Monoclinic Zr3VB4 from first principles

Zr3VB4 was modelled from Ti3VB4 (Pm; itself made from TiB by substitution) by replacing Ti by Zr.

The geometry is from PBE (Quantum ESPRESSO, 50 Ry cutoff) under symmetry constraints. Values from the machine-learned potential PET-OMat-S follow a separate relaxation.

Computing times, on virtual CPUs of a shared server
Method | k-points | One run
PBE (Quantum ESPRESSO) | 8×11×6 | 1.7 min on 8 CPUs
PET-OMat-S | n/a | under 1 s on 1 CPU
One run is the wall time to compute the 8-atom cell from scratch, at fixed geometry with those k-points, plus any analysis of its bands, orbitals and charges, which differs between methods.

The density of states is a broadened average over interpolated bands, and can be 20% or more from the value at the Fermi level itself.

The crystal is monoclinic (Pm). Its primitive cell in POSCAR format:
Zr3VB4
1.0
0 4.9285 -0.0601
3.1696 0 0
0 0.1637 -6.4004
B Zr V
4 3 1
Direct
0.8986 0.5 0.5402
0.0776 0 0.4826
0.4431 0 0.9723
0.6122 0.5 0.0183
0.3662 0.5 0.6839
0.6243 0 0.3264
0.122 0.5 0.1646
0.856 0 0.8116

Property | PBE | PET-OMat-S
Formation energy (eV/atom) | −0.657 | −0.672
Volume per atom (Å³) | 12.49 | 12.49
Bulk modulus (GPa) | n/a | 179
Density of states at E_F (states/eV per atom) | 0.61 | n/a

It has no band gap in PBE, and the states at the Fermi level are mainly Zr d and V d.

At 0 K, PET-OMat-S finds no imaginary vibration in a supercell of 32 atoms.